Relaxed structures: Zr2GeSiO8

One point defect at a time was put into Zr2GeSiO8: O vacancy (next to 1 Ge); O vacancy (next to 1 Si). The perfect cell has 24 atoms. Its lattice was held, and the atoms relaxed.

A neutral O vacancy (next to 1 Ge) in Zr2GeSiO8 (I-4), 24-atom cell, relaxed in PBEsol (VASP):
23
Lattice="-2.4027 -2.4027 -5.2512 2.4027 2.4027 -5.2512 4.8053 -4.8053 0" pbc="T T T"
O 3.392 -3.153 -8.72
Ge 0.231 -2.232 -8.065
Ge 4.78 -2.426 -7.884
O 0.804 -3.74 -7.053
O 5.61 -3.717 -6.998
O -0.829 -1.098 -6.975
O 4.002 -1.087 -7.032
O 3.188 -3.61 -6.066
O 1.607 -1.194 -6.093
Zr -0.021 -0.045 -5.253
Si 2.389 -2.398 -5.246
Si 2.388 2.365 -5.246
O 1.146 -3.184 -4.422
O 5.971 -3.191 -4.411
O 3.612 -1.585 -4.448
O -1.227 -1.713 -4.343
O 3.685 -4.018 -3.504
O 1.084 -0.771 -3.438
Zr 4.799 -2.432 -2.605
Zr 0.075 -2.302 -2.598
O 4.02 -3.623 -0.823
O 0.777 -1.285 -0.751
Zr 2.456 -2.422 -0.068
